Relaxed structures: NaRhSe2

In NaRhSe2, every Se atom was replaced by O or Te. Each began in the structure of NaRhSe2, and the atoms and the lattice relaxed within its symmetry.

NaRhSe2 (R3m), relaxed in r2SCAN (VASP):
{"group": "R3m", "cell": {"a": 3.769, "c": 20.13}, "sites": [["Na", "3a", 0, 0, 0], ["Rh", "3a", 0, 0, 0.8332], ["Se", "3a", 0, 0, 0.2295], ["Se", "3a", 0, 0, 0.4367]]}

NaRhSe2 (R3m), relaxed in PBEsol (VASP):
{"group": "R3m", "cell": {"a": 3.765, "c": 19.928}, "sites": [["Na", "3a", 0, 0, 0.9999], ["Rh", "3a", 0, 0, 0.8332], ["Se", "3a", 0, 0, 0.2279], ["Se", "3a", 0, 0, 0.4384]]}

NaRhSe2 (R3m), relaxed in revTPSS (VASP):
{"group": "R3m", "cell": {"a": 3.761, "c": 20.244}, "sites": [["Na", "3a", 0, 0, 0.0003], ["Rh", "3a", 0, 0, 0.1667], ["Se", "3a", 0, 0, 0.5622], ["Se", "3a", 0, 0, 0.7713]]}

NaRhSe2 (R3m), relaxed in mBEEF (VASP):
{"group": "R3m", "cell": {"a": 3.756, "c": 20.084}, "sites": [["Na", "3a", 0, 0, 0.9995], ["Rh", "3a", 0, 0, 0.8334], ["Se", "3a", 0, 0, 0.2289], ["Se", "3a", 0, 0, 0.4376]]}

NaRhSe2 (R3m), relaxed in HSE06 (VASP):
{"group": "R3m", "cell": {"a": 3.748, "c": 20.282}, "sites": [["Na", "3a", 0, 0, 0.0004], ["Rh", "3a", 0, 0, 0.1667], ["Se", "3a", 0, 0, 0.5621], ["Se", "3a", 0, 0, 0.7715]]}

NaRhO2 (R3m), relaxed in r2SCAN (VASP):
{"group": "R3m", "cell": {"a": 3.094, "c": 15.974}, "sites": [["Na", "3a", 0, 0, 0.9958], ["O", "3a", 0, 0, 0.5675], ["O", "3a", 0, 0, 0.7689], ["Rh", "3a", 0, 0, 0.1684]]}

NaRhO2 (R3m), relaxed in PBEsol (VASP):
{"group": "R3m", "cell": {"a": 3.098, "c": 15.916}, "sites": [["Na", "3a", 0, 0, 0.0047], ["O", "3a", 0, 0, 0.2291], ["O", "3a", 0, 0, 0.4341], ["Rh", "3a", 0, 0, 0.8314]]}

NaRhO2 (R3m), relaxed in revTPSS (VASP):
{"group": "R3m", "cell": {"a": 3.1, "c": 16.117}, "sites": [["Na", "3a", 0, 0, 0.996], ["O", "3a", 0, 0, 0.5671], ["O", "3a", 0, 0, 0.7691], ["Rh", "3a", 0, 0, 0.1684]]}

NaRhO2 (R3m), relaxed in mBEEF (VASP):
{"group": "R3m", "cell": {"a": 3.086, "c": 16.006}, "sites": [["Na", "3a", 0, 0, 0.9965], ["O", "3a", 0, 0, 0.567], ["O", "3a", 0, 0, 0.7689], ["Rh", "3a", 0, 0, 0.1682]]}

NaRhO2 (R3m), relaxed in HSE06 (VASP):
{"group": "R3m", "cell": {"a": 3.075, "c": 16.102}, "sites": [["Na", "3a", 0, 0, 0.996], ["O", "3a", 0, 0, 0.5662], ["O", "3a", 0, 0, 0.7701], ["Rh", "3a", 0, 0, 0.1682]]}

NaRhTe2 (R3m), relaxed in PBEsol (VASP):
{"group": "R3m", "cell": {"a": 4.025, "c": 21.551}, "sites": [["Na", "3a", 0, 0, 0.0019], ["Rh", "3a", 0, 0, 0.166], ["Te", "3a", 0, 0, 0.5598], ["Te", "3a", 0, 0, 0.7729]]}

NaRhTe2 (R3m), relaxed in revTPSS (VASP):
{"group": "R3m", "cell": {"a": 4.02, "c": 21.875}, "sites": [["Na", "3a", 0, 0, 0.9978], ["Rh", "3a", 0, 0, 0.8341], ["Te", "3a", 0, 0, 0.2273], ["Te", "3a", 0, 0, 0.4402]]}

NaRhTe2 (R3m), relaxed in HSE06 (VASP):
{"group": "R3m", "cell": {"a": 4.012, "c": 21.957}, "sites": [["Na", "3a", 0, 0, 0.9979], ["Rh", "3a", 0, 0, 0.834], ["Te", "3a", 0, 0, 0.2273], ["Te", "3a", 0, 0, 0.4401]]}
